Relaxed structures: Li2NbBiO6

Biaxial strain was applied to Li2NbBiO6 in the (0001) plane. Positive strain is tensile. The atoms and the rest of the lattice relaxed, so that the only stress is the imposed one.

Li2NbBiO6 (R3), -0.5% biaxial strain in the (0001) plane, relaxed in PBEsol (VASP):
{"group": "R3", "cell": {"a": 5.319, "c": 14.319}, "sites": [["Bi", "3a", 0, 0, 0.8572], ["Li", "3a", 0, 0, 0.3536], ["Li", "3a", 0, 0, 0.6393], ["Nb", "3a", 0, 0, 0.144], ["O", "9b", 0.0103, 0.6322, 0.4213], ["O", "9b", 0.0491, 0.3791, 0.914]]}

Li2NbBiO6 (R3), -1.5% biaxial strain in the (0001) plane, relaxed in PBEsol (VASP):
{"group": "R3", "cell": {"a": 5.265, "c": 14.377}, "sites": [["Bi", "3a", 0, 0, 0.1423], ["Li", "3a", 0, 0, 0.3592], ["Li", "3a", 0, 0, 0.6468], ["Nb", "3a", 0, 0, 0.8565], ["O", "9b", 0.0424, 0.6976, 0.9123], ["O", "9b", 0.047, 0.3798, 0.4194]]}

Li2NbBiO6 (R3), -1.5% biaxial strain in the (0001) plane, other dimensions held, relaxed in PBEsol (VASP):
{"group": "R3", "cell": {"a": 5.265, "c": 14.29}, "sites": [["Bi", "3a", 0, 0, 0.142], ["Li", "3a", 0, 0, 0.3591], ["Li", "3a", 0, 0, 0.6464], ["Nb", "3a", 0, 0, 0.8568], ["O", "9b", 0.0424, 0.6973, 0.9127], ["O", "9b", 0.0472, 0.3796, 0.4192]]}
